Computed properties of BaCaSc2Cu2S2Se4 (Amm2)

This crystal was modelled from BaScCuSSe2 (Cmcm) by replacing 50% of the Ba by Ca in an ordered pattern.

We optimised the atoms and lattice with plane-wave HSE06 in our DFT code, keeping the symmetry. We then ran r2SCAN+SOC (our DFT code) on the result. For comparison we relaxed it with r2SCAN (our DFT code) and the machine-learned potential SevenNet-0+D3(BJ).

Computing times, on virtual CPUs of a shared Intel Xeon server
Method | k-points | One run
HSE06 (our DFT code) | 4×4×2 | 4.4 min on 2 CPUs
r2SCAN (our DFT code) | 7×7×3 | 4.1 min on 2 CPUs
r2SCAN+SOC (our DFT code) | 7×7×3 | 5.3 min on 4 CPUs
MS-B86bl (VASP) | 7×7×3 | not given
r2SCANh (our DFT code) | 4×4×2 | 6.5 min on 2 CPUs
SevenNet-0+D3(BJ) | n/a | 1.2 s on 1 CPU
One run is the wall time to compute the 12-atom cell from scratch, at fixed geometry with those k-points, plus any analysis of its bands, orbitals and charges, which differs between methods. Semilocal runs correct the energies, forces and stresses of HSE06 (our DFT code) and r2SCANh (our DFT code) for a coarse k-mesh, and a single run's time leaves them out.

The formation energy's elemental references include the S8 molecule. The HSE06 k-mesh is coarse, which can put its gap about 0.05 eV off.

Orthorhombic, Amm2 (No. 38), with a = 9.914 Å, b = 3.950 Å, c = 13.338 Å
S 2b (1/2, 0, 0.9250), 2a (0, 0, 0.0619)
Sc 4c (0.254, 0, 0.0025)
Cu 2b (1/2, 0, 0.5207), 2a (0, 0, 0.4700)
Se 4c (0.204, 0, 0.3674), 4c (0.313, 0, 0.6391)
Ca 2b (1/2, 0, 0.2632)
Ba 2a (0, 0, 0.7411)

Property | Method and value
Band gap (eV) | HSE06 gives 1.62, r2SCAN gives 0.94, r2SCAN+SOC gives 0.96
Formation energy (eV/atom) | HSE06 gives −1.721, r2SCAN gives −1.751, SevenNet-0+D3(BJ) gives −1.597
Volume per atom (Å³) | HSE06 gives 21.76, r2SCAN gives 21.73, SevenNet-0+D3(BJ) gives 20.94
Bulk modulus (GPa) | SevenNet-0+D3(BJ) gives 66
Harmonic-mean electron mass (m_e) | r2SCAN gives 0.628
Harmonic-mean hole mass (m_e) | r2SCAN gives 0.50
Shear modulus (GPa) | SevenNet-0+D3(BJ) gives 28

In HSE06 the gap is indirect.

At 0 K, HSE06 finds no imaginary vibration at the zone centre. Its HSE06 energy of mixing from BaScCuSSe2 and CaScCuSSe2 in the Cmcm structure is +11 meV/atom.